Relaxed structures: ZrTi3V2C6

In ZrTi3V2C6, one V atom in 6 was replaced by Fe or Pb. All runs used one cell of 36 atoms, in which the atoms and the lattice relaxed.

ZrTi3V2C6 (C2/m), relaxed in PBEsol:
{"group": "C2/m", "cell": {"a": 10.088, "b": 3.042, "c": 8.616, "beta": 115.18}, "sites": [["C", "4i", 0.0079, 0, 0.2623], ["C", "4i", 0.1689, 0.5, 0.5795], ["C", "4i", 0.1776, 0.5, 0.0942], ["Ti", "2c", 0, 0, 0.5], ["Ti", "4i", 0.1621, 0.5, 0.825], ["V", "4i", 0.1702, 0.5, 0.3399], ["Zr", "2a", 0, 0, 0]]}

ZrTi3V2C6 (C2/m), relaxed in HSE06:
{"group": "C2/m", "cell": {"a": 10.1, "b": 3.046, "c": 8.625, "beta": 115.12}, "sites": [["C", "4i", 0.008, 0, 0.2628], ["C", "4i", 0.1694, 0.5, 0.5788], ["C", "4i", 0.1778, 0.5, 0.0947], ["Ti", "2c", 0, 0, 0.5], ["Ti", "4i", 0.1627, 0.5, 0.8245], ["V", "4i", 0.1693, 0.5, 0.3405], ["Zr", "2a", 0, 0, 0]]}

ZrTi3V2C6 (C2/m), relaxed in HISS:
{"group": "C2/m", "cell": {"a": 10.064, "b": 3.035, "c": 8.595, "beta": 115.1}, "sites": [["C", "4i", 0.0081, 0, 0.2633], ["C", "4i", 0.1696, 0.5, 0.5784], ["C", "4i", 0.1781, 0.5, 0.0952], ["Ti", "2c", 0, 0, 0.5], ["Ti", "4i", 0.1628, 0.5, 0.8242], ["V", "4i", 0.1689, 0.5, 0.341], ["Zr", "2a", 0, 0, 0]]}

Fe substituting for V in ZrTi3V2C6 (C2/m), 1 in 6, spin-polarized, relaxed in r2SCAN:
36
Lattice="5.0757 -4.6015 -0.0035 5.0757 4.6015 -0.0035 -3.7059 0 7.8625" pbc="T T T"
Zr 5.078 -1.534 0.003
C 1.448 -1.534 0.732
C 6.528 0.003 0.731
C 1.452 1.531 0.735
Ti 2.771 -3.068 1.377
Ti 2.771 0.001 1.377
Ti 2.768 3.068 1.375
C 4.179 -1.534 2.066
C -0.896 0.004 2.063
C 4.18 1.53 2.06
V 0.448 -1.534 2.675
V 5.528 -0.001 2.696
V 0.452 1.535 2.7
C 6.879 -1.534 3.302
C 1.802 0 3.309
C 6.877 1.534 3.305
Ti 3.231 -1.534 3.926
Ti 8.284 -0.01 3.922
Ti 3.209 1.543 3.926
C -0.442 -1.534 4.549
C 4.663 -0.002 4.547
C -0.413 1.535 4.551
V 0.921 -0.015 5.18
V 5.997 1.549 5.176
Fe 0.942 3.068 5.178
C 2.274 -1.534 5.797
C 7.333 0.006 5.787
C 2.257 1.527 5.791
Ti 3.682 -3.064 6.476
Ti 3.682 -0.004 6.476
Ti 3.669 3.068 6.472
C 4.962 -1.534 7.14
C -0.081 -0.002 7.118
C 4.995 1.536 7.115
Zr 6.443 -0.001 7.846
Zr 1.367 1.535 7.85

Fe substituting for V in ZrTi3V2C6 (C2/m), 1 in 6, spin-polarized, relaxed in PBEsol:
36
Lattice="5.0376 -4.5597 -0.0075 5.0376 4.5597 -0.0075 -3.6844 0 7.7884" pbc="T T T"
Zr 5.037 -1.52 -0.003
C 1.438 -1.52 0.718
C 6.476 0.002 0.723
C 1.438 1.518 0.73
Ti 2.76 -3.04 1.358
Ti 2.76 0 1.358
Ti 2.754 3.04 1.371
C 4.153 -1.52 2.046
C -0.881 0.005 2.043
C 4.156 1.515 2.035
V 0.455 -1.52 2.644
V 5.498 -0.011 2.663
V 0.461 1.531 2.671
C 6.836 -1.52 3.269
C 1.789 0.002 3.274
C 6.827 1.518 3.266
Ti 3.191 -4.556 3.889
Ti 3.207 -1.52 3.889
Ti 3.191 1.516 3.889
C -0.437 -1.52 4.51
C 4.619 -0.007 4.508
C -0.419 1.527 4.516
Fe 5.967 -1.52 5.083
V 0.895 0.005 5.132
V 5.933 1.515 5.124
C 2.243 -1.52 5.738
C 7.273 0.003 5.724
C 2.235 1.517 5.731
Ti 3.629 -3.041 6.415
Ti 3.629 0.001 6.415
Ti 3.622 3.04 6.406
C -0.089 0.001 7.047
C 4.948 1.519 7.039
C 4.909 -1.52 7.06
Zr 6.383 -0.006 7.76
Zr 1.345 1.526 7.767

Fe substituting for V in ZrTi3V2C6 (C2/m), 1 in 6, spin-polarized, relaxed in HSE06 (doubtful):
36
Lattice="5.0478 -4.5795 -0.0103 5.0478 4.5795 -0.0103 -3.6962 0 7.8532" pbc="T T T"
Zr 0.003 0.002 0.003
Zr 5.051 1.525 -0.007
C 1.443 -1.527 0.736
C 6.502 0.003 0.707
C 1.454 1.523 0.717
Ti 2.755 -3.055 1.368
Ti 2.755 0.002 1.368
Ti 2.756 3.053 1.353
C 4.16 -1.527 2.053
C -0.904 -0.018 2.061
C 4.144 1.545 2.051
V 5.509 -0.014 2.661
V 0.462 1.541 2.671
V 5.463 3.053 2.659
C 6.82 -1.527 3.262
C 1.786 0.006 3.3
C 6.834 1.52 3.29
Ti 3.207 -1.527 3.92
Ti 8.238 -0.006 3.899
Ti 3.19 1.532 3.91
C -0.451 -1.527 4.536
C 4.631 0.01 4.536
C -0.417 1.517 4.547
Fe 5.952 -1.527 5.205
V 0.912 0.015 5.169
V 5.96 1.512 5.159
C 2.256 -1.527 5.776
C 7.289 0.027 5.769
C 2.241 1.5 5.779
Ti 3.64 3.053 6.449
Ti 3.658 -3.04 6.477
Ti 3.658 -0.013 6.477
C -0.091 -0.001 7.097
C 4.957 1.527 7.086
C 4.909 -1.527 7.173
Zr 1.354 -1.527 7.834

Pb substituting for V in ZrTi3V2C6 (C2/m), 1 in 6, relaxed in r2SCAN:
36
Lattice="5.1417 -4.6785 0.0096 5.1417 4.6785 0.0096 -3.7338 0 7.9205" pbc="T T T"
Zr 5.156 -1.559 0.047
Zr 0.019 0.013 0.004
Zr 5.161 1.546 0.013
C 1.478 -1.559 0.725
C 6.604 0.013 0.763
C 1.462 1.547 0.753
Ti 2.802 -3.112 1.378
Ti 2.802 -0.007 1.378
Ti 2.81 3.119 1.393
C 4.219 -1.559 2.088
C -0.898 0.011 2.07
C 4.244 1.549 2.079
V 0.486 -1.559 2.695
V 5.555 0.124 2.687
V 0.414 1.436 2.678
C 7.034 -1.559 3.238
C 1.816 -0.016 3.326
C 6.958 1.576 3.335
Ti 3.235 -1.559 3.926
Ti 8.396 -0.009 3.97
Ti 3.254 1.568 3.961
C 4.646 0.11 4.535
C -0.495 1.449 4.526
C -0.434 -1.559 4.598
V 0.939 -3.008 5.228
V 0.939 -0.111 5.228
Pb 6.08 -1.559 5.284
C 2.417 -4.546 5.903
C 2.32 -1.559 5.852
C 2.417 1.427 5.903
Ti 3.745 -3.125 6.559
Ti -1.343 -1.559 6.58
Ti 3.745 0.006 6.559
C -0.041 -0.01 7.188
C 5.1 1.57 7.197
C 5.023 -1.559 7.357

Pb substituting for V in ZrTi3V2C6 (C2/m), 1 in 6, relaxed in PBEsol:
36
Lattice="5.0966 -4.6389 0.0066 5.0966 4.6389 0.0066 -3.7057 0 7.866" pbc="T T T"
Zr 5.107 -1.546 0.031
Zr 0.02 0.014 0.009
Zr 5.117 1.532 0.016
C 1.467 -1.546 0.723
C 1.451 1.536 0.75
C 6.548 0.01 0.756
Ti 2.79 -3.086 1.37
Ti 2.79 -0.006 1.37
Ti 2.798 3.093 1.379
C 4.194 -1.546 2.07
C -0.891 0.005 2.054
C 4.205 1.542 2.061
V 5.527 0.092 2.648
V 0.43 1.454 2.641
V 0.483 -1.546 2.668
C 6.946 -1.546 3.201
C 1.805 -0.014 3.299
C 6.901 1.56 3.305
Ti 3.208 -1.546 3.906
Ti 8.319 -0.008 3.932
Ti 3.222 1.554 3.925
C 4.6 0.113 4.504
C -0.497 1.433 4.498
C -0.44 -1.546 4.562
V 0.917 -2.994 5.192
V 0.917 -0.098 5.192
Pb 6.015 -1.546 5.255
C 2.298 -1.546 5.812
C 2.387 -4.504 5.859
C 2.387 1.411 5.859
Ti 3.703 -3.093 6.519
Ti -1.351 -1.546 6.53
Ti 3.703 0 6.519
C -0.049 -0.009 7.135
C 5.048 1.555 7.142
C 4.966 -1.546 7.315

Pb substituting for V in ZrTi3V2C6 (C2/m), 1 in 6, relaxed in HSE06:
36
Lattice="5.1103 -4.6511 0.0126 5.1103 4.6511 0.0126 -3.7063 0 7.8615" pbc="T T T"
Zr 5.127 -1.55 0.059
C 1.472 -1.55 0.728
C 6.568 0.015 0.765
C 1.458 1.536 0.752
Ti 2.788 -3.096 1.365
Ti 2.788 -0.004 1.365
Ti 2.793 3.101 1.39
C 4.192 -1.55 2.081
C -0.887 0.014 2.058
C 4.223 1.537 2.07
V 0.488 -1.55 2.674
V 5.516 0.148 2.682
V 0.405 1.402 2.669
C 6.998 -1.55 3.22
C 1.8 -0.018 3.306
C 6.911 1.568 3.319
Ti 3.216 -1.55 3.894
Ti 3.231 1.565 3.938
Ti 8.341 -0.015 3.951
C 4.625 0.113 4.499
C -0.485 1.438 4.486
C -0.428 -1.55 4.566
V 0.936 -2.98 5.198
Pb 6.051 -1.55 5.247
V 0.936 -0.121 5.198
C 2.309 -1.55 5.809
C 2.408 -4.521 5.861
C 2.408 1.42 5.861
Ti 3.725 -3.102 6.508
Ti -1.336 -1.55 6.532
Ti 3.725 0.001 6.508
C -0.037 -0.011 7.13
C 5.074 1.561 7.142
C 5 -1.55 7.296
Zr -3.688 0.012 7.858
Zr 1.423 1.538 7.87
